Relaxed structures: LiAuRe2O8

In LiAuRe2O8, every Li atom was replaced by Na or Cu. Each began in the structure of LiAuRe2O8, and the atoms and the lattice relaxed within its symmetry.

CuAuRe2O8 (I-4), unstable to distortion according to a learned potential, relaxed in PBEsol (Quantum ESPRESSO):
{"group": "I-4", "cell": {"a": 5.506, "c": 10.222}, "sites": [["Au", "2b", 0, 0, 0.5], ["Cu", "2d", 0, 0.5, 0.75], ["O", "8g", 0.0987, 0.2384, 0.8976], ["O", "8g", 0.1243, 0.7276, 0.3489], ["Re", "2a", 0, 0, 0], ["Re", "2c", 0, 0.5, 0.25]]}
